Computed properties of Sc2Ga2AlN5 (R-3m)

The starting structure is that of ScN (Fm-3m), with 1/5 of the Sc replaced by Al and 2/5 of the Sc replaced by Ga in one ordered arrangement.

Method
The geometry is from PBEsol (VASP, 520 eV cutoff) under symmetry constraints. Single-point runs followed with LAK (VASP) and all-electron PBE (FLEUR). Values from the machine-learned potential MACE-MPA-0 follow a separate relaxation.

Computing times, on virtual CPUs of a shared server
Method | k-points | One run
PBEsol (VASP) | 9×9×9 | not given
PBE (FLEUR) | 9×9×9 | 3.8 min on 6 CPUs
LAK (VASP) | 9×9×9 | not given
MACE-MPA-0 | n/a | under 1 s on 1 CPU
One run is the wall time to compute the 10-atom cell from scratch, at fixed geometry with those k-points, plus any analysis of its bands, orbitals and charges, which differs between methods.

Structure
data_Sc2Ga2AlN5
_symmetry_space_group_name_H-M 'R-3m'
_symmetry_Int_Tables_number 166
_cell_length_a 3.054
_cell_length_b 3.054
_cell_length_c 36.831
_cell_angle_alpha 90
_cell_angle_beta 90
_cell_angle_gamma 120
loop_
_atom_site_label
_atom_site_fract_x
_atom_site_fract_y
_atom_site_fract_z
N1 0 0 0.3985
N2 0 0 0.1973
N3 0 0 0
Al1 0 0 0.5
Sc1 0 0 0.1003
Ga1 0 0 0.3003

Sc has 6 N at 2.19 to 2.20 Å; Al has 6 N at 2.09 Å; Ga has 6 N at 2.12 to 2.14 Å.

Properties
Band gap (eV): PBEsol gives 1.09, LAK gives 1.87, PBE gives 1.19
Formation energy (eV/atom): PBEsol gives −1.144, MACE-MPA-0 gives −1.014
Volume per atom (Å³): PBEsol gives 9.92, MACE-MPA-0 gives 10.17
Bulk modulus (GPa): MACE-MPA-0 gives 215
Harmonic-mean electron mass (m_e): PBEsol gives 0.389

In PBEsol the gap is indirect; the valence edge is mainly N p; the conduction edge is mainly Sc d.

Stability
At 0 K, MACE-MPA-0 finds no imaginary vibration in a supercell of 40 atoms.